Relaxed structures: NaAu2

One point defect at a time was put into NaAu2: Na vacancy; Au vacancy; Na-on-Au antisite. The perfect cell has 24 atoms. Its lattice was held, and the atoms relaxed.

A neutral Na vacancy in NaAu2 (Fd-3m), 24-atom cell, relaxed in PBE (VASP):
{"group": "P-43m", "cell": {"a": 7.936}, "sites": [["Au", "4e", 0.3755, 0.3755, 0.6245], ["Au", "12i", 0.1267, 0.1267, 0.6223], ["Na", "3c", 0, 0.5, 0.5], ["Na", "4e", 0.235, 0.235, 0.235]]}

A neutral Au vacancy in NaAu2 (Fd-3m), 24-atom cell, relaxed in PBE (VASP):
{"group": "R-3m", "cell": {"a": 11.223, "c": 13.746}, "sites": [["Au", "9d", 0, 0.5, 0.5], ["Au", "18f", 0, 0.2526, 0], ["Au", "18h", 0.0817, 0.1634, 0.6649], ["Na", "6c", 0, 0, 0.1251], ["Na", "18h", 0.0023, 0.5011, 0.1245]]}

A neutral Na-on-Au antisite in NaAu2 (Fd-3m), 24-atom cell, relaxed in PBE (VASP):
{"group": "R-3m", "cell": {"a": 11.223, "c": 13.746}, "sites": [["Au", "9d", 0, 0.5, 0.5], ["Au", "18f", 0, 0.2516, 0], ["Au", "18h", 0.0826, 0.1652, 0.669], ["Na", "3b", 0, 0, 0.5], ["Na", "6c", 0, 0, 0.1212], ["Na", "18h", 0.0094, 0.5047, 0.8761]]}
